Relaxed structures: Mn2FeCo

Films of Mn2FeCo with (11-20) faces were cut to different thicknesses. Each has the bulk's composition, and bare surfaces. The in-plane lattice was held at the bulk's, and all atoms relaxed.

Mn2FeCo (R3m), spin-polarized, relaxed in r2SCAN (doubtful):
{"group": "R3m", "cell": {"a": 2.694, "c": 25.367}, "sites": [["Co", "3a", 0, 0, 0.2473], ["Fe", "3a", 0, 0, 0.5049], ["Mn", "3a", 0, 0, 0.7551], ["Mn", "3a", 0, 0, 0.9928]]}

The (11-20) surface of Mn2FeCo (R3m), 3.6 Å film, spin-polarized, relaxed in PBEsol (doubtful):
12
Lattice="8.0837 0.0005 0 -0.7288 4.1399 0 0 0 15.4271" pbc="T T F"
Mn 1.826 0.796 6.357
Mn 7.652 2.211 6.355
Fe 4.119 0.029 6.531
Co 5.495 3.178 6.593
Mn -0.001 0.152 7.714
Co 5.933 1.111 7.714
Fe 3.662 2.071 7.714
Mn 1.487 2.87 7.714
Co 5.495 3.178 8.834
Fe 4.119 0.029 8.896
Mn 1.826 0.796 9.07
Mn 7.652 2.211 9.072

The (11-20) surface of Mn2FeCo (R3m), 3.6 Å film, spin-polarized, relaxed in r2SCAN (doubtful):
12
Lattice="8.2481 -0.1419 0 -0.8166 4.6383 0 0 0 15.4271" pbc="T T F"
Mn 1.982 1.083 6.3
Mn 7.626 2.257 6.276
Fe 3.442 4.47 6.479
Co 5.516 3.449 6.627
Mn 8.145 0.038 7.714
Co 5.927 1.075 7.714
Fe 3.821 2.129 7.714
Mn 1.526 3.323 7.714
Co 5.516 3.449 8.8
Fe 3.442 4.47 8.948
Mn 1.982 1.083 9.127
Mn 7.626 2.257 9.151

The (11-20) surface of Mn2FeCo (R3m), 4.9 Å film, spin-polarized, relaxed in PBEsol (doubtful):
16
Lattice="8.0837 0.0005 0 -0.7288 4.1399 0 0 0 16.6407" pbc="T T F"
Mn 7.647 2.207 6.423
Mn 1.83 0.854 6.479
Fe 3.386 4.132 6.514
Co 5.494 3.152 6.617
Mn 8.059 0.129 7.583
Mn 1.515 2.95 7.566
Co 5.893 1.074 7.674
Fe 3.679 2.063 7.711
Fe 3.314 4.133 8.93
Co 5.529 3.144 8.967
Mn 1.88 0.88 9.075
Mn 7.694 2.199 9.058
Co 5.858 1.082 10.024
Fe 3.751 2.062 10.127
Mn 8.012 0.137 10.218
Mn 1.465 2.924 10.162

The (11-20) surface of Mn2FeCo (R3m), 4.9 Å film, spin-polarized, relaxed in r2SCAN (doubtful):
16
Lattice="8.2481 -0.1419 0 -0.8166 4.6383 0 0 0 16.6407" pbc="T T F"
Mn 7.627 2.311 6.103
Mn 1.969 1.096 6.18
Fe 3.507 4.494 6.371
Co 5.493 3.37 6.791
Co 5.929 1.085 7.558
Mn 1.537 3.337 7.6
Mn 8.116 0.068 7.694
Fe 3.796 2.081 7.726
Mn 7.707 2.387 8.947
Fe 3.388 4.4 8.915
Mn 1.946 1.018 9.04
Co 5.521 3.404 9.083
Co 5.902 1.051 9.85
Fe 3.915 2.175 10.27
Mn 8.035 -0.008 10.538
Mn 1.561 3.416 10.461

The (11-20) surface of Mn2FeCo (R3m), 6.1 Å film, spin-polarized, relaxed in PBEsol (doubtful):
20
Lattice="8.0837 0.0005 0 -0.7288 4.1399 0 0 0 17.8543" pbc="T T F"
Mn 7.657 2.179 6.436
Fe 4.113 0.018 6.478
Mn 1.826 0.919 6.489
Co 5.482 3.112 6.604
Mn 8.057 0.083 7.633
Co 5.88 1.031 7.686
Fe 3.686 2.078 7.689
Mn 1.522 3.012 7.662
Mn 1.866 0.962 8.927
Mn -0.367 2.137 8.927
Co 5.508 3.096 8.927
Fe 3.311 4.135 8.927
Mn 8.057 0.083 10.221
Co 5.88 1.031 10.169
Fe 3.686 2.078 10.165
Mn 1.522 3.012 10.192
Co 5.482 3.112 11.25
Fe 4.113 0.018 11.377
Mn 1.826 0.919 11.365
Mn 7.657 2.179 11.418

The (11-20) surface of Mn2FeCo (R3m), 6.1 Å film, spin-polarized, relaxed in r2SCAN (doubtful):
20
Lattice="8.2481 -0.1419 0 -0.8166 4.6383 0 0 0 17.8543" pbc="T T F"
Mn 1.993 1.123 6.081
Mn 7.603 2.234 6.079
Fe 3.505 4.561 6.377
Co 5.48 3.352 6.673
Mn 8.132 0.008 7.523
Mn 1.548 3.379 7.537
Co 5.934 1.077 7.624
Fe 3.787 2.114 7.651
Mn 1.914 1.023 8.927
Mn 7.69 2.305 8.927
Co 5.545 3.426 8.927
Fe 3.415 4.478 8.927
Co 5.934 1.077 10.23
Fe 3.787 2.114 10.203
Mn 8.132 0.008 10.332
Mn 1.548 3.379 10.317
Co 5.48 3.352 11.181
Fe 3.505 4.561 11.477
Mn 1.993 1.123 11.773
Mn 7.603 2.234 11.776

The (11-20) surface of Mn2FeCo (R3m), 7.3 Å film, spin-polarized, relaxed in PBEsol (doubtful):
24
Lattice="8.0837 0.0005 0 -0.7288 4.1399 0 0 0 19.0678" pbc="T T F"
Mn 7.641 2.146 6.245
Fe 4.111 0.027 6.486
Mn 1.785 0.91 6.576
Co 5.495 3.131 6.612
Mn 1.517 3.043 7.591
Mn 8.051 0.056 7.713
Co 5.894 1.046 7.656
Fe 3.682 2.074 7.724
Mn -0.343 2.11 8.832
Co 5.509 3.109 8.944
Fe 3.306 4.125 8.898
Mn 1.888 0.995 8.952
Co 5.873 1.039 10.123
Mn 1.523 3.065 10.116
Mn 0.021 0.04 10.236
Fe 3.671 2.055 10.17
Fe 4.046 0.004 11.344
Mn 7.686 2.126 11.354
Co 5.529 3.116 11.412
Mn 1.881 0.974 11.477
Co 5.86 1.061 12.456
Mn 1.42 2.98 12.492
Fe 3.746 2.097 12.582
Mn 8.005 0.076 12.823

The (11-20) surface of Mn2FeCo (R3m), 7.3 Å film, spin-polarized, relaxed in r2SCAN (doubtful):
24
Lattice="8.2481 -0.1419 0 -0.8166 4.6383 0 0 0 19.0678" pbc="T T F"
Mn 7.619 2.172 5.949
Mn 2.042 1.142 6.003
Fe 3.545 4.527 6.339
Co 5.537 3.285 6.587
Mn 8.131 -0.022 7.436
Mn 1.544 3.389 7.448
Co 5.944 1.056 7.549
Fe 3.806 2.134 7.594
Mn 7.633 2.321 8.78
Mn 1.909 1.062 8.851
Co 5.47 3.473 8.927
Fe 3.372 4.546 8.885
Co 5.878 1.153 10.141
Fe 3.78 2.227 10.183
Mn 1.501 3.381 10.217
Mn 8.041 0.002 10.288
Co 5.536 3.375 11.519
Fe 3.397 4.453 11.474
Mn 1.952 1.069 11.619
Mn 7.723 2.297 11.632
Co 5.945 0.966 12.481
Fe 3.953 2.208 12.729
Mn 1.634 3.461 13.065
Mn 7.211 4.491 13.118
